Relaxed structures: Cu2MnSiS4

One point defect at a time was put into Cu2MnSiS4: Si vacancy; Cu-on-Si antisite; Mn vacancy. The perfect cell has 32 atoms. Its lattice was held, and the atoms relaxed.

Cu2MnSiS4 (I-42m), spin-polarized, relaxed in r2SCAN:
{"group": "I-42m", "cell": {"a": 5.349, "c": 10.262}, "sites": [["Cu", "4d", 0, 0.5, 0.25], ["Mn", "2a", 0, 0, 0], ["S", "8i", 0.2276, 0.2276, 0.3753], ["Si", "2b", 0, 0, 0.5]]}

Cu2MnSiS4 (I-42m), spin-polarized, relaxed in r2SCAN+rVV10:
{"group": "I-42m", "cell": {"a": 5.332, "c": 10.208}, "sites": [["Cu", "4d", 0, 0.5, 0.25], ["Mn", "2a", 0, 0, 0], ["S", "8i", 0.2281, 0.2281, 0.375], ["Si", "2b", 0, 0, 0.5]]}

A neutral Si vacancy in Cu2MnSiS4 (I-42m), 32-atom cell, spin-polarized, relaxed in r2SCAN:
{"group": "I-4m2", "cell": {"a": 7.565, "c": 20.524}, "sites": [["Cu", "16j", 0.2422, 0.2555, 0.3773], ["Mn", "4e", 0, 0, 0.2551], ["Mn", "4f", 0, 0.5, 0.0081], ["S", "8i", 0, 0.2316, 0.9388], ["S", "8i", 0, 0.2433, 0.4376], ["S", "8i", 0, 0.2665, 0.19], ["S", "8i", 0, 0.2751, 0.6854], ["Si", "2a", 0, 0, 0], ["Si", "2c", 0, 0.5, 0.25], ["Si", "2d", 0, 0.5, 0.75]]}

A neutral Si vacancy in Cu2MnSiS4 (I-42m), 32-atom cell, spin-polarized, relaxed in PBEsol:
{"group": "I-4m2", "cell": {"a": 7.472, "c": 20.366}, "sites": [["Cu", "16j", 0.2433, 0.2548, 0.3771], ["Mn", "4e", 0, 0, 0.2544], ["Mn", "4f", 0, 0.5, 0.0056], ["S", "8i", 0, 0.2377, 0.9391], ["S", "8i", 0, 0.2542, 0.4395], ["S", "8i", 0, 0.2621, 0.1895], ["S", "8i", 0, 0.2697, 0.6848], ["Si", "2a", 0, 0, 0], ["Si", "2c", 0, 0.5, 0.25], ["Si", "2d", 0, 0.5, 0.75]]}

A neutral Si vacancy in Cu2MnSiS4 (I-42m), 32-atom cell, spin-polarized, relaxed in r2SCAN+rVV10:
{"group": "I-4m2", "cell": {"a": 7.541, "c": 20.415}, "sites": [["Cu", "16j", 0.2413, 0.2552, 0.3777], ["Mn", "4e", 0, 0, 0.2547], ["Mn", "4f", 0, 0.5, 0.0085], ["S", "8i", 0, 0.2326, 0.9388], ["S", "8i", 0, 0.2392, 0.4391], ["S", "8i", 0, 0.2665, 0.1894], ["S", "8i", 0, 0.2743, 0.6852], ["Si", "2a", 0, 0, 0], ["Si", "2c", 0, 0.5, 0.25], ["Si", "2d", 0, 0.5, 0.75]]}

A neutral Cu-on-Si antisite in Cu2MnSiS4 (I-42m), 32-atom cell, spin-polarized, relaxed in r2SCAN:
{"group": "I-4m2", "cell": {"a": 7.565, "c": 20.524}, "sites": [["Cu", "2b", 0, 0, 0.5], ["Cu", "16j", 0.2438, 0.253, 0.1244], ["Mn", "4e", 0, 0, 0.2555], ["Mn", "4f", 0, 0.5, 0.0056], ["S", "8i", 0, 0.2306, 0.9384], ["S", "8i", 0, 0.2401, 0.4354], ["S", "8i", 0, 0.2665, 0.1903], ["S", "8i", 0, 0.2756, 0.6857], ["Si", "2a", 0, 0, 0], ["Si", "2c", 0, 0.5, 0.25], ["Si", "2d", 0, 0.5, 0.75]]}

A neutral Cu-on-Si antisite in Cu2MnSiS4 (I-42m), 32-atom cell, spin-polarized, relaxed in PBEsol:
{"group": "I-4m2", "cell": {"a": 7.472, "c": 20.366}, "sites": [["Cu", "2b", 0, 0, 0.5], ["Cu", "16j", 0.244, 0.2521, 0.1245], ["Mn", "4e", 0, 0, 0.2552], ["Mn", "4f", 0, 0.5, 0.0057], ["S", "8i", 0, 0.2366, 0.9387], ["S", "8i", 0, 0.2446, 0.4365], ["S", "8i", 0, 0.2615, 0.19], ["S", "8i", 0, 0.2706, 0.6852], ["Si", "2a", 0, 0, 0], ["Si", "2c", 0, 0.5, 0.25], ["Si", "2d", 0, 0.5, 0.75]]}

A neutral Cu-on-Si antisite in Cu2MnSiS4 (I-42m), 32-atom cell, spin-polarized, relaxed in r2SCAN+rVV10:
{"group": "I-4m2", "cell": {"a": 7.541, "c": 20.415}, "sites": [["Cu", "2b", 0, 0, 0.5], ["Cu", "16j", 0.2438, 0.2527, 0.1244], ["Mn", "4e", 0, 0, 0.2558], ["Mn", "4f", 0, 0.5, 0.0055], ["S", "8i", 0, 0.2312, 0.9383], ["S", "8i", 0, 0.2401, 0.4354], ["S", "8i", 0, 0.2657, 0.1902], ["S", "8i", 0, 0.2752, 0.6854], ["Si", "2a", 0, 0, 0], ["Si", "2c", 0, 0.5, 0.25], ["Si", "2d", 0, 0.5, 0.75]]}

A neutral Mn vacancy in Cu2MnSiS4 (I-42m), 32-atom cell, spin-polarized, relaxed in r2SCAN:
{"group": "I-4m2", "cell": {"a": 7.565, "c": 20.524}, "sites": [["Cu", "16j", 0.2438, 0.2508, 0.879], ["Mn", "2b", 0, 0, 0.5], ["Mn", "2c", 0, 0.5, 0.25], ["Mn", "2d", 0, 0.5, 0.75], ["S", "8i", 0, 0.2277, 0.687], ["S", "8i", 0, 0.228, 0.187], ["S", "8i", 0, 0.2605, 0.9423], ["S", "8i", 0, 0.2728, 0.4386], ["Si", "4e", 0, 0, 0.2499], ["Si", "4f", 0, 0.5, 0.5054]]}

A neutral Mn vacancy in Cu2MnSiS4 (I-42m), 32-atom cell, spin-polarized, relaxed in PBEsol:
{"group": "I-4m2", "cell": {"a": 7.472, "c": 20.366}, "sites": [["Cu", "16j", 0.2465, 0.2515, 0.8782], ["Mn", "2b", 0, 0, 0.5], ["Mn", "2c", 0, 0.5, 0.25], ["Mn", "2d", 0, 0.5, 0.75], ["S", "8i", 0, 0.2319, 0.6873], ["S", "8i", 0, 0.2346, 0.1862], ["S", "8i", 0, 0.2547, 0.9414], ["S", "8i", 0, 0.2679, 0.4398], ["Si", "4e", 0, 0, 0.2491], ["Si", "4f", 0, 0.5, 0.5077]]}

A neutral Mn vacancy in Cu2MnSiS4 (I-42m), 32-atom cell, spin-polarized, relaxed in r2SCAN+rVV10:
{"group": "I-4m2", "cell": {"a": 7.541, "c": 20.415}, "sites": [["Cu", "16j", 0.2431, 0.2507, 0.879], ["Mn", "2b", 0, 0, 0.5], ["Mn", "2c", 0, 0.5, 0.25], ["Mn", "2d", 0, 0.5, 0.75], ["S", "8i", 0, 0.2284, 0.6867], ["S", "8i", 0, 0.2284, 0.1869], ["S", "8i", 0, 0.2584, 0.943], ["S", "8i", 0, 0.2723, 0.4383], ["Si", "4e", 0, 0, 0.2501], ["Si", "4f", 0, 0.5, 0.5053]]}
